Computed properties of Ca2LiZn3Al4 (P-4m2)

Ca2LiZn3Al4 was modelled from Ca2CuGa3Al4 (P-4m2) by replacing Cu by Li, then replacing Ga by Zn.

The geometry is from r2SCAN (our DFT code, 500 eV cutoff) under symmetry constraints. Values from the machine-learned potential MACE-MPA-0 follow a separate relaxation.

Computing times, on virtual CPUs of a shared AMD EPYC server
Method | k-points | One run
r2SCAN (our DFT code) | 8×8×3 | 50 s on 1 CPU
r2SCAN (VASP) | 8×8×3 | not given
mBEEF (VASP) | 8×8×3 | not given
r2SCAN+rVV10 (our DFT code) | 8×8×3 | 34 s on 1 CPU
HSE06 (our DFT code) | 8×8×3 | 76 s on 4 CPUs
HSE12s (our DFT code) | 8×8×3 | 94 s on 4 CPUs
MACE-MPA-0 | n/a | under 1 s on 1 CPU
One run is the wall time to compute the 10-atom cell from scratch, at fixed geometry with those k-points, plus any analysis of its bands, orbitals and charges, which differs between methods.

The density of states is a broadened average over interpolated bands, and can be 20% or more from the value at the Fermi level itself.

The crystal is tetragonal, P-4m2 (No. 115), with a = 4.147 Å, c = 11.389 Å. Its sites are Al 1c (1/2, 1/2, 1/2), 1d (0, 0, 1/2), 2g (1/2, 0, 0.1409); Ca 2g (0, 1/2, 0.2582); Li 1a (0, 0, 0); Zn 1b (1/2, 1/2, 0), 2g (1/2, 0, 0.3621).

Property | r2SCAN | MACE-MPA-0
Formation energy (eV/atom) | −0.249 | −0.220
Volume per atom (Å³) | 19.59 | 19.87
Bulk modulus (GPa) | n/a | 49
Density of states at E_F (states/eV per atom) | 0.37 | n/a

It has no band gap in r2SCAN. It has none in HSE06 or HSE12s either. With 10×10×4 k-points in place of 8×8×3, r2SCAN gives a density of states at E_F of 0.43 states/eV per atom.

At 0 K, MACE-MPA-0 finds no imaginary vibration in a supercell of 40 atoms.